Relaxed structures: MoFeRhNi

Films of MoFeRhNi with (100) faces were cut to different thicknesses. Each has the bulk's composition, and bare surfaces. The in-plane lattice was held at the bulk's, and all atoms relaxed.

The (100) surface of MoFeRhNi (I-4m2), 3.6 Å film, spin-polarized, relaxed in PBEsol:
8
Lattice="3.6417 0 0 0 7.5329 0 0 0 14.8208" pbc="T T F"
Rh 0 5.595 6.39
Fe 1.821 0.099 6.614
Ni 0 1.919 6.731
Mo 1.821 3.685 6.68
Ni 1.821 5.686 8.09
Mo 0 7.452 8.141
Fe 0 3.866 8.207
Rh 1.821 1.829 8.43

The (100) surface of MoFeRhNi (I-4m2), 5.5 Å film, spin-polarized, relaxed in PBEsol:
12
Lattice="3.6417 0 0 0 7.5329 0 0 0 16.6417" pbc="T T F"
Fe 1.821 0.011 6.509
Rh 0 5.598 6.527
Ni 0 1.952 6.603
Mo 1.821 3.749 6.593
Rh 1.821 1.888 8.321
Fe 0 3.823 8.321
Ni 1.821 5.585 8.321
Mo 0 7.514 8.321
Ni 0 1.952 10.038
Mo 1.821 3.749 10.048
Fe 1.821 0.011 10.133
Rh 0 5.598 10.115

The (100) surface of MoFeRhNi (I-4m2), 7.3 Å film, spin-polarized, relaxed in PBEsol:
16
Lattice="3.6417 0 0 0 7.5329 0 0 0 18.4625" pbc="T T F"
Fe 1.821 0.033 6.533
Rh 0 5.634 6.529
Ni 0 1.92 6.634
Mo 1.821 3.756 6.642
Fe 0 3.784 8.206
Ni 1.821 5.617 8.308
Mo 0 7.514 8.269
Rh 1.821 1.875 8.356
Rh 0 5.642 10.107
Ni 0 1.851 10.154
Mo 1.821 3.747 10.193
Fe 1.821 0.017 10.257
Ni 1.821 5.686 11.828
Mo 0 7.522 11.82
Rh 1.821 1.867 11.934
Fe 0 3.799 11.929

The (100) surface of MoFeRhNi (I-4m2), 9.1 Å film, spin-polarized, relaxed in PBEsol:
20
Lattice="3.6417 0 0 0 7.5329 0 0 0 20.2834" pbc="T T F"
Fe 1.821 0.043 6.515
Rh 0 5.634 6.529
Ni 0 1.926 6.632
Mo 1.821 3.759 6.642
Fe 0 3.786 8.228
Ni 1.821 5.622 8.324
Mo 0 7.514 8.274
Rh 1.821 1.884 8.361
Ni 0 1.869 10.142
Mo 1.821 3.761 10.142
Rh 0 5.627 10.142
Fe 1.821 7.504 10.142
Rh 1.821 1.884 11.922
Ni 1.821 5.622 11.96
Mo 0 7.514 12.009
Fe 0 3.786 12.055
Mo 1.821 3.759 13.641
Ni 0 1.926 13.651
Fe 1.821 0.043 13.768
Rh 0 5.634 13.754
